Relaxed structures: NaBiO2

Biaxial strain was applied to NaBiO2 in the (10-10) plane. Positive strain is tensile. Indices refer to the conventional cell of the ordered crystal (R-3m). On the cubic axes of the simpler crystal in which Na and Bi aren't told apart, (10-10) is of the type {211}. The atoms and the rest of the lattice relaxed, so that the only stress is the imposed one.

NaBiO2 (R-3m), +1.5% biaxial strain in the (10-10) plane, relaxed in PBE (VASP):
{"group": "C2/m", "cell": {"a": 6.084, "b": 3.597, "c": 6.151, "beta": 108.86}, "sites": [["Bi", "2d", 0, 0.5, 0.5], ["Na", "2a", 0, 0, 0], ["O", "4i", 0.2395, 0, 0.7288]]}

NaBiO2 (R-3m), +3% biaxial strain in the (10-10) plane, relaxed in PBE (VASP):
{"group": "C2/m", "cell": {"a": 6.032, "b": 3.65, "c": 6.207, "beta": 107.91}, "sites": [["Bi", "2d", 0, 0.5, 0.5], ["Na", "2a", 0, 0, 0], ["O", "4i", 0.2343, 0, 0.7258]]}

NaBiO2 (R-3m), +4.5% biaxial strain in the (10-10) plane, relaxed in PBE (VASP):
{"group": "C2/m", "cell": {"a": 5.986, "b": 3.703, "c": 6.259, "beta": 106.85}, "sites": [["Bi", "2d", 0, 0.5, 0.5], ["Na", "2a", 0, 0, 0], ["O", "4i", 0.2287, 0, 0.7226]]}

NaBiO2 (R-3m), +4.5% biaxial strain in the (10-10) plane, other dimensions held, relaxed in PBE (VASP):
{"group": "C2/m", "cell": {"a": 6.137, "b": 3.703, "c": 6.332, "beta": 108.85}, "sites": [["Bi", "2d", 0, 0.5, 0.5], ["Na", "2a", 0, 0, 0], ["O", "4i", 0.2361, 0, 0.7198]]}
